Relaxed structures: Pb3ZrTi2O9

The amount of N in Pb3ZrTi2O9 was varied, by putting it in place of one O atom (site 8 of 9) in cells of 30 and 15 atoms. In each cell the atoms and the lattice relaxed.

Pb3ZrTi2O9 (Pm), relaxed in r2SCAN (VASP):
{"group": "Pm", "cell": {"a": 5.838, "b": 3.981, "c": 8.983, "beta": 104.95}, "sites": [["O", "1a", 0.1624, 0, 0.3399], ["O", "1a", 0.477, 0, 0.9927], ["O", "1a", 0.8332, 0, 0.662], ["O", "1b", 0.17, 0.5, 0.8325], ["O", "1b", 0.3199, 0.5, 0.1716], ["O", "1b", 0.4865, 0.5, 0.5003], ["O", "1b", 0.674, 0.5, 0.8232], ["O", "1b", 0.8536, 0.5, 0.1783], ["O", "1b", 0.9921, 0.5, 0.5], ["Pb", "1a", 0.0781, 0, 0.0507], ["Pb", "1a", 0.4259, 0, 0.6862], ["Pb", "1a", 0.7559, 0, 0.3797], ["Ti", "1b", 0.2073, 0.5, 0.3576], ["Ti", "1b", 0.8961, 0.5, 0.6939], ["Zr", "1b", 0.5482, 0.5, 0.0216]]}

N substituting for O (site 8 of 9) in Pb3ZrTi2O9 (Pm), 5.56% N, spin-polarized, relaxed in r2SCAN (VASP):
30
Lattice="-5.8127 4.023 0.1122 -5.8127 -4.023 0.1122 3.5975 0 8.5904" pbc="T T T"
Zr -8.494 -1.95 0.343
Zr -8.494 1.95 0.343
Pb -5.413 0 0.563
Pb -11.339 0 0.664
O -4.34 -2.091 1.581
O -4.34 2.091 1.581
O -7.07 -2.022 1.693
O -7.07 2.022 1.693
O -5.567 0 3.036
O 0.148 0 2.97
Ti -5.4 -2.022 3.206
Ti -5.4 2.022 3.206
Pb -2.263 0 3.315
Pb -8.077 0 3.479
O -4.078 -2.042 4.422
O -4.078 2.042 4.422
O -6.964 -1.978 4.463
O -6.964 1.978 4.463
O -2.411 0 5.728
O -8.241 0 5.945
Ti -2.146 -1.99 6.043
Pb -4.865 0 6.013
Pb 0.986 0 5.975
Ti -2.146 1.99 6.043
O -0.843 -1.953 7.219
O -3.703 -1.939 7.198
O -3.703 1.939 7.198
O -0.843 1.953 7.219
O -5.322 0 8.601
N 0.565 0 8.569

N substituting for O (site 8 of 9) in Pb3ZrTi2O9 (Pm), 5.56% N, spin-polarized, relaxed in PBEsol (VASP):
30
Lattice="-5.7563 3.9936 0.1204 -5.7563 -3.9936 0.1204 3.5495 0 8.5389" pbc="T T T"
Zr -8.41 -1.945 0.361
Zr -8.41 1.945 0.361
Pb -5.348 0 0.564
Pb -11.242 0 0.67
O -4.286 -2.092 1.578
O -4.286 2.092 1.578
O -6.972 -1.946 1.704
O -6.972 1.946 1.704
O 0.134 0 2.94
O -5.456 0 3.035
Ti -5.348 -2.001 3.205
Ti -5.348 2.001 3.205
Pb -2.27 0 3.294
Pb -8.045 0 3.464
O -6.887 -1.953 4.448
O -4.003 -2.04 4.401
O -6.887 1.953 4.448
O -4.003 2.04 4.401
O -2.393 0 5.687
O -8.177 0 5.936
Ti -2.155 -1.983 5.999
Pb -4.869 0 6.004
Pb 0.913 0 6.003
Ti -2.155 1.983 5.999
O -3.696 -1.918 7.159
O -0.856 -1.949 7.181
O -3.696 1.918 7.159
O -0.856 1.949 7.181
O -5.305 0 8.53
N 0.564 0 8.521

N substituting for O (site 8 of 9) in Pb3ZrTi2O9 (Pm), 11.1% N, relaxed in r2SCAN (VASP):
15
Lattice="0 -3.9042 0 -5.9337 0 -0.2815 1.6735 0 -9.0885" pbc="T T T"
Zr -0.879 -1.952 -8.946
Pb -3.718 0 -8.61
O 0.745 -1.952 -7.814
O -2.464 -1.952 -7.563
O -3.827 0 -6.282
Ti -3.48 -1.952 -5.926
Pb -0.41 0 -5.565
O -2.222 -1.952 -4.716
O 0.743 -1.952 -4.665
O -0.472 0 -3.229
Ti -0.2 -1.952 -2.877
Pb -3.147 0 -2.705
O -4.821 -1.952 -2.014
O -1.772 -1.952 -1.774
N -3.252 0 -0.297

N substituting for O (site 8 of 9) in Pb3ZrTi2O9 (Pm), 11.1% N, relaxed in PBEsol (VASP):
15
Lattice="0 -3.8896 0 -5.8817 0 -0.2388 1.7206 0 -9.0138" pbc="T T T"
Zr -0.817 -1.945 -8.859
Pb -3.64 0 -8.517
O 0.798 -1.945 -7.719
O -2.382 -1.945 -7.469
O -3.748 0 -6.191
Ti -3.415 -1.945 -5.85
Pb -0.381 0 -5.533
O -2.156 -1.945 -4.639
O 0.768 -1.945 -4.629
O -0.443 0 -3.193
Ti -0.184 -1.945 -2.856
Pb -3.11 0 -2.674
O -4.753 -1.945 -1.949
O -1.745 -1.945 -1.746
N -3.228 0 -0.274
